Mn3Fe3Sn2 (P-6m2)

This crystal was modelled from Mn3Fe3Ge2 (P-6m2) by replacing Ge by Sn.

Structure relaxed by PBEsol in the program VASP. Relaxed separately: the machine-learned potential MACE-MPA-0.

Computing times, on virtual CPUs of a shared server
Method | k-points | One run
PBEsol (VASP) | 9×9×10 | 2.3 min on 6 CPUs
MACE-MPA-0 | n/a | under 1 s on 1 CPU
One run is the wall time to compute the 8-atom cell from scratch, at fixed geometry with those k-points, plus any analysis of its bands, orbitals and charges, which differs between methods.

The density of states is a broadened average over interpolated bands, and can be 20% or more from the value at the Fermi level itself. The formation energy's elemental references include antiferromagnetic fcc Mn. Bulk Mn3Fe3Sn2 (Mn3Fe3Sn2) was computed with parallel spins. At its relaxed geometry under PBEsol, one antiparallel start ends about 125 meV per magnetic atom higher, and no other order was tried.

Formation energy (eV/atom): PBEsol gives 0.055, MACE-MPA-0 gives 0.083
Spin moment per atom (μB): PBEsol gives 1.39
Volume per atom (Å³): PBEsol gives 13.18, MACE-MPA-0 gives 14.38
Bulk modulus (GPa): MACE-MPA-0 gives 73
Density of states within 0.4 eV of E_F (states/eV per atom): PBEsol gives 0.90

It has no band gap in PBEsol, and the states at the Fermi level are mainly Mn d and Fe d.

At 0 K, MACE-MPA-0 finds no imaginary vibration in a supercell of 64 atoms. In PBEsol it is unstable against its elements.

{"space_group": "P-6m2 (No. 187)", "abc_angstrom": [5.392, 5.392, 4.19], "angles": [90, 90, 120], "sites": [["Mn", "3j", 0.1832, 0.3664, 0], ["Fe", "3k", 0.0339, 0.517, 0.5], ["Sn", "1b", 0, 0, 0.5], ["Sn", "1e", 0.6667, 0.3333, 0]]}